Cd2Zn5S5Se2 (R3m)

The starting structure is that of ZnS (F-43m), with 2/7 of the Zn replaced by Cd and 2/7 of the S replaced by Se in one ordered arrangement.

Our DFT code relaxed the cell in r2SCAN, with our DFT code's soft PAW datasets, plane waves to 500 eV, Gaussian smearing of 0.02 eV. A copy was also relaxed with PBEsol (our DFT code), the machine-learned potential PET-OMat-S and vdW-DF3-opt2 (Quantum ESPRESSO).

Computing times, on virtual CPUs of a shared AMD EPYC server
Method | k-points | One run
r2SCAN (our DFT code) | 7×7×7 | 4.2 min on 1 CPU
r2SCAN (VASP) | 7×7×7 | not given
PBEsol (our DFT code) | 7×7×7 | 3 min on 1 CPU
vdW-DF3-opt2 (Quantum ESPRESSO) | 7×7×7 | not given
mBJ (VASP) | 7×7×7 | not given
HISS (our DFT code) | 4×4×4 | 67 s on 4 CPUs
HSE06 (our DFT code) | 3×3×3 | 87 s on 2 CPUs
HSE06 (VASP) | 3×3×3 | not given
PET-OMat-S | n/a | under 1 s on 1 CPU
One run is the wall time to compute the 14-atom cell from scratch, at fixed geometry with those k-points, plus any analysis of its bands, orbitals and charges, which differs between methods. Semilocal runs correct the energies, forces and stresses of HSE06 (our DFT code) and HSE06 (VASP) for a coarse k-mesh, and a single run's time leaves them out.

The formation energy's elemental references include the S8 molecule. vdW-DF3-opt2 is a nonlocal van der Waals functional of the third generation, whose exchange and kernel were fitted together to molecular dimers.

data_Cd2Zn5S5Se2
_symmetry_space_group_name_H-M 'R3m'
_symmetry_Int_Tables_number 160
_cell_length_a 3.954
_cell_length_b 3.954
_cell_length_c 68.388
_cell_angle_alpha 90
_cell_angle_beta 90
_cell_angle_gamma 120
loop_
_atom_site_label
_atom_site_fract_x
_atom_site_fract_y
_atom_site_fract_z
S1 0 0 0.0334
S2 0 0 0.7519
S3 0 0 0.178
S4 0 0 0.889
S5 0 0 0.3224
Zn1 0 0 0.9994
Zn2 0 0 0.429
Zn3 0 0 0.144
Zn4 0 0 0.855
Zn5 0 0 0.2884
Se1 0 0 0.4648
Se2 0 0 0.6091
Cd1 0 0 0.7149
Cd2 0 0 0.5705

Method | Formation energy (eV/atom) | Bulk modulus (GPa) | Shear modulus (GPa)
r2SCAN | −0.884 | n/a | n/a
PBEsol | −0.712 | 68 | 26
PET-OMat-S | −0.720 | 59 | 26
vdW-DF3-opt2 | −0.758 | n/a | n/a

At 0 K, PBEsol finds no imaginary vibration at the zone centre.